Relaxed structures: HfSnSi2O8

One point defect at a time was put into HfSnSi2O8: Hf-on-Sn antisite; H interstitial. The perfect cell has 48 atoms. Its lattice was held, and the atoms relaxed.

HfSnSi2O8 (Cmmm), relaxed in PBEsol:
{"group": "Cmmm", "cell": {"a": 6.337, "b": 6.471, "c": 5.878}, "sites": [["Hf", "2b", 0, 0.5, 0], ["O", "4i", 0, 0.1777, 0], ["O", "4j", 0, 0.1783, 0.5], ["O", "8o", 0.2221, 0.5, 0.2486], ["Si", "4k", 0, 0, 0.2499], ["Sn", "2c", 0, 0.5, 0.5]]}

A neutral Hf-on-Sn antisite in HfSnSi2O8 (Cmmm), 48-atom cell, relaxed in PBEsol:
{"group": "Fmmm", "cell": {"a": 11.756, "b": 12.674, "c": 12.943}, "sites": [["Hf", "4a", 0, 0, 0], ["Hf", "8f", 0.25, 0.25, 0.25], ["Hf", "8g", 0.2485, 0, 0.5], ["O", "8i", 0, 0, 0.1623], ["O", "8i", 0, 0, 0.3407], ["O", "16j", 0.25, 0.25, 0.089], ["O", "16m", 0, 0.2496, 0.0891], ["O", "16n", 0.2499, 0, 0.3389], ["O", "16o", 0.1252, 0.1104, 0], ["O", "16o", 0.1258, 0.1116, 0.5], ["O", "32p", 0.1256, 0.1389, 0.2503], ["Si", "16n", 0.1246, 0, 0.2506], ["Si", "16o", 0.1256, 0.2496, 0], ["Sn", "4b", 0, 0, 0.5], ["Sn", "8c", 0, 0.25, 0.25]]}

A neutral H interstitial in HfSnSi2O8 (Cmmm), 48-atom cell, relaxed in PBEsol:
49
Lattice="0 6.337 -5.8782 0 -6.337 -5.8782 -6.4713 0 5.8782" pbc="T T T"
Sn -0.029 -3.135 -8.803
O -1.173 -0.034 -8.796
O -3.237 1.457 -7.355
O -0.065 1.754 -7.36
O -0.094 -4.615 -7.328
O -0.018 -1.731 -7.299
O -3.298 -1.378 -7.311
Si -0.11 0.004 -7.335
O -0.004 4.597 -7.306
Hf -0.022 -3.189 -5.877
O -2.104 -3.134 -5.878
O -5.397 0.041 -5.875
O -1.241 0.02 -5.878
Hf -3.323 0.078 -5.878
O -2.084 3.261 -5.879
O -0.02 -1.73 -4.456
O -0.011 4.6 -4.451
O -0.099 -4.619 -4.428
Si -3.241 -3.122 -4.398
O -3.297 -1.377 -4.444
Si -0.107 0.004 -4.416
O -3.234 1.456 -4.4
O -0.068 1.754 -4.394
Si -3.262 3.222 -4.411
Si -6.424 0 -4.319
Sn -0.028 -3.135 -2.953
O -1.174 -0.034 -2.957
O -4.41 3.21 -2.951
O -4.411 -3.128 -2.929
O -2.115 -3.08 -2.933
O -5.331 0.016 -2.925
Sn -3.239 0 -2.941
O -2.114 3.256 -2.943
Si -3.262 -3.115 -1.467
O -3.223 1.452 -1.496
Si -3.24 3.215 -1.48
O -3.291 -1.347 -1.41
O -4.405 -3.167 0.002
H -1.424 -1.109 -0.013
O -1.282 -0.123 -0.018
O -5.444 0.06 0.001
Hf -3.483 0.144 0
Hf -6.447 3.107 0.001
O -4.398 3.135 0.002
O -3.283 -1.345 1.409
O -3.219 1.451 1.496
O -5.334 0.016 2.927
Sn -3.241 0 2.943
Si -6.432 0 4.327
